Relaxed structures: TiTaAlN

In TiTaAlN, every Ta atom was replaced by V, Nb or Mo. Each began in the structure of TiTaAlN, and the atoms and the lattice relaxed within its symmetry.

TiTaAlN (P-6m2), relaxed in LDA (VASP):
{"group": "P-6m2", "cell": {"a": 2.971, "c": 13.677}, "sites": [["Al", "1a", 0, 0, 0], ["Al", "1d", "1/3", "2/3", 0.5], ["N", "2i", "2/3", "1/3", 0.2578], ["Ta", "2h", "1/3", "2/3", 0.163], ["Ti", "2g", 0, 0, 0.3397]]}

TiTaAlN (P-6m2), relaxed in MS-B86bl (VASP):
{"group": "P-6m2", "cell": {"a": 2.998, "c": 13.9}, "sites": [["Al", "1a", 0, 0, 0], ["Al", "1d", "1/3", "2/3", 0.5], ["N", "2i", "2/3", "1/3", 0.2568], ["Ta", "2h", "1/3", "2/3", 0.1623], ["Ti", "2g", 0, 0, 0.3402]]}

TiTaAlN (P-6m2), relaxed in MS2 (VASP):
{"group": "P-6m2", "cell": {"a": 2.988, "c": 13.825}, "sites": [["Al", "1a", 0, 0, 0], ["Al", "1d", "1/3", "2/3", 0.5], ["N", "2i", "2/3", "1/3", 0.2569], ["Ta", "2h", "1/3", "2/3", 0.162], ["Ti", "2g", 0, 0, 0.3406]]}

TiTaAlN (P-6m2), relaxed in HSE06 (our DFT code):
{"group": "P-6m2", "cell": {"a": 2.985, "c": 13.822}, "sites": [["Al", "1a", 0, 0, 0], ["Al", "1d", "1/3", "2/3", 0.5], ["N", "2i", "2/3", "1/3", 0.2584], ["Ta", "2h", "1/3", "2/3", 0.1632], ["Ti", "2g", 0, 0, 0.34]]}

TiVAlN (P-6m2), relaxed in PBEsol (our DFT code):
{"group": "P-6m2", "cell": {"a": 2.904, "c": 13.265}, "sites": [["Al", "1a", 0, 0, 0], ["Al", "1d", "1/3", "2/3", 0.5], ["N", "2i", "2/3", "1/3", 0.2435], ["Ti", "2g", 0, 0, 0.3307], ["V", "2h", "1/3", "2/3", 0.1613]]}

TiVAlN (P-6m2), relaxed in LDA (VASP):
{"group": "P-6m2", "cell": {"a": 2.889, "c": 13.16}, "sites": [["Al", "1a", 0, 0, 0], ["Al", "1d", "1/3", "2/3", 0.5], ["N", "2i", "2/3", "1/3", 0.2435], ["Ti", "2g", 0, 0, 0.3309], ["V", "2h", "1/3", "2/3", 0.161]]}

TiVAlN (P-6m2), relaxed in MS-B86bl (VASP):
{"group": "P-6m2", "cell": {"a": 2.927, "c": 13.405}, "sites": [["Al", "1a", 0, 0, 0], ["Al", "1d", "1/3", "2/3", 0.5], ["N", "2i", "2/3", "1/3", 0.2445], ["Ti", "2g", 0, 0, 0.3323], ["V", "2h", "1/3", "2/3", 0.161]]}

TiVAlN (P-6m2), relaxed in MS2 (VASP):
{"group": "P-6m2", "cell": {"a": 2.915, "c": 13.345}, "sites": [["Al", "1a", 0, 0, 0], ["Al", "1d", "1/3", "2/3", 0.5], ["N", "2i", "2/3", "1/3", 0.2451], ["Ti", "2g", 0, 0, 0.3331], ["V", "2h", "1/3", "2/3", 0.161]]}

TiVAlN (P-6m2), relaxed in HSE06 (our DFT code):
{"group": "P-6m2", "cell": {"a": 2.895, "c": 13.293}, "sites": [["Al", "1a", 0, 0, 0], ["Al", "1d", "1/3", "2/3", 0.5], ["N", "2i", "2/3", "1/3", 0.2441], ["Ti", "2g", 0, 0, 0.3312], ["V", "2h", "1/3", "2/3", 0.1609]]}

TiNbAlN (P-6m2), relaxed in LDA (VASP):
{"group": "P-6m2", "cell": {"a": 2.989, "c": 13.679}, "sites": [["Al", "1a", 0, 0, 0], ["Al", "1d", "1/3", "2/3", 0.5], ["N", "2i", "2/3", "1/3", 0.2602], ["Nb", "2h", "1/3", "2/3", 0.1638], ["Ti", "2g", 0, 0, 0.3396]]}

TiNbAlN (P-6m2), relaxed in MS-B86bl (VASP):
{"group": "P-6m2", "cell": {"a": 3.013, "c": 13.895}, "sites": [["Al", "1a", 0, 0, 0], ["Al", "1d", "1/3", "2/3", 0.5], ["N", "2i", "2/3", "1/3", 0.2587], ["Nb", "2h", "1/3", "2/3", 0.1636], ["Ti", "2g", 0, 0, 0.34]]}

TiNbAlN (P-6m2), relaxed in MS2 (VASP):
{"group": "P-6m2", "cell": {"a": 3.004, "c": 13.831}, "sites": [["Al", "1a", 0, 0, 0], ["Al", "1d", "1/3", "2/3", 0.5], ["N", "2i", "2/3", "1/3", 0.2591], ["Nb", "2h", "1/3", "2/3", 0.1633], ["Ti", "2g", 0, 0, 0.3405]]}

TiNbAlN (P-6m2), relaxed in HSE06 (our DFT code):
{"group": "P-6m2", "cell": {"a": 2.998, "c": 13.792}, "sites": [["Al", "1a", 0, 0, 0], ["Al", "1d", "1/3", "2/3", 0.5], ["N", "2i", "2/3", "1/3", 0.2598], ["Nb", "2h", "1/3", "2/3", 0.1642], ["Ti", "2g", 0, 0, 0.339]]}

TiMoAlN (P-6m2), relaxed in PBEsol (our DFT code):
{"group": "P-6m2", "cell": {"a": 2.98, "c": 13.398}, "sites": [["Al", "1a", 0, 0, 0], ["Al", "1d", "1/3", "2/3", 0.5], ["Mo", "2h", "1/3", "2/3", 0.163], ["N", "2i", "2/3", "1/3", 0.2524], ["Ti", "2g", 0, 0, 0.3344]]}

TiMoAlN (P-6m2), relaxed in LDA (VASP):
{"group": "P-6m2", "cell": {"a": 2.965, "c": 13.294}, "sites": [["Al", "1a", 0, 0, 0], ["Al", "1d", "1/3", "2/3", 0.5], ["Mo", "2h", "1/3", "2/3", 0.1631], ["N", "2i", "2/3", "1/3", 0.2525], ["Ti", "2g", 0, 0, 0.335]]}

TiMoAlN (P-6m2), relaxed in MS-B86bl (VASP):
{"group": "P-6m2", "cell": {"a": 2.997, "c": 13.543}, "sites": [["Al", "1a", 0, 0, 0], ["Al", "1d", "1/3", "2/3", 0.5], ["Mo", "2h", "1/3", "2/3", 0.1624], ["N", "2i", "2/3", "1/3", 0.2523], ["Ti", "2g", 0, 0, 0.3352]]}

TiMoAlN (P-6m2), relaxed in MS2 (VASP):
{"group": "P-6m2", "cell": {"a": 2.987, "c": 13.494}, "sites": [["Al", "1a", 0, 0, 0], ["Al", "1d", "1/3", "2/3", 0.5], ["Mo", "2h", "1/3", "2/3", 0.1624], ["N", "2i", "2/3", "1/3", 0.2533], ["Ti", "2g", 0, 0, 0.3363]]}

TiMoAlN (P-6m2), relaxed in HSE06 (our DFT code):
{"group": "P-6m2", "cell": {"a": 2.988, "c": 13.367}, "sites": [["Al", "1a", 0, 0, 0], ["Al", "1d", "1/3", "2/3", 0.5], ["Mo", "2h", "1/3", "2/3", 0.1641], ["N", "2i", "2/3", "1/3", 0.2531], ["Ti", "2g", 0, 0, 0.334]]}

TiVAlN (P-6m2), held on the lattice of TiTaAlN, relaxed in r2SCAN (our DFT code):
{"group": "P-6m2", "cell": {"a": 2.988, "c": 13.901}, "sites": [["Al", "1a", 0, 0, 0], ["Al", "1d", "1/3", "2/3", 0.5], ["N", "2i", "2/3", "1/3", 0.2437], ["Ti", "2g", 0, 0, 0.3281], ["V", "2h", "1/3", "2/3", 0.1633]]}

TiVAlN (P-6m2), held on the lattice of TiTaAlN, relaxed in PBEsol (our DFT code):
{"group": "P-6m2", "cell": {"a": 2.984, "c": 13.778}, "sites": [["Al", "1a", 0, 0, 0], ["Al", "1d", "1/3", "2/3", 0.5], ["N", "2i", "2/3", "1/3", 0.2431], ["Ti", "2g", 0, 0, 0.3267], ["V", "2h", "1/3", "2/3", 0.1643]]}

TiVAlN (P-6m2), held on the lattice of TiTaAlN, relaxed in LDA (VASP):
{"group": "P-6m2", "cell": {"a": 2.971, "c": 13.677}, "sites": [["Al", "1a", 0, 0, 0], ["Al", "1d", "1/3", "2/3", 0.5], ["N", "2i", "2/3", "1/3", 0.2431], ["Ti", "2g", 0, 0, 0.3267], ["V", "2h", "1/3", "2/3", 0.1641]]}

TiVAlN (P-6m2), held on the lattice of TiTaAlN, relaxed in MS-B86bl (VASP):
{"group": "P-6m2", "cell": {"a": 2.998, "c": 13.9}, "sites": [["Al", "1a", 0, 0, 0], ["Al", "1d", "1/3", "2/3", 0.5], ["N", "2i", "2/3", "1/3", 0.2429], ["Ti", "2g", 0, 0, 0.3278], ["V", "2h", "1/3", "2/3", 0.1621]]}

TiVAlN (P-6m2), held on the lattice of TiTaAlN, relaxed in MS2 (VASP):
{"group": "P-6m2", "cell": {"a": 2.988, "c": 13.827}, "sites": [["Al", "1a", 0, 0, 0], ["Al", "1d", "1/3", "2/3", 0.5], ["N", "2i", "2/3", "1/3", 0.2432], ["Ti", "2g", 0, 0, 0.3282], ["V", "2h", "1/3", "2/3", 0.1616]]}

TiVAlN (P-6m2), held on the lattice of TiTaAlN, relaxed in HSE06 (our DFT code):
{"group": "P-6m2", "cell": {"a": 2.985, "c": 13.823}, "sites": [["Al", "1a", 0, 0, 0], ["Al", "1d", "1/3", "2/3", 0.5], ["N", "2i", "2/3", "1/3", 0.2439], ["Ti", "2g", 0, 0, 0.3264], ["V", "2h", "1/3", "2/3", 0.164]]}
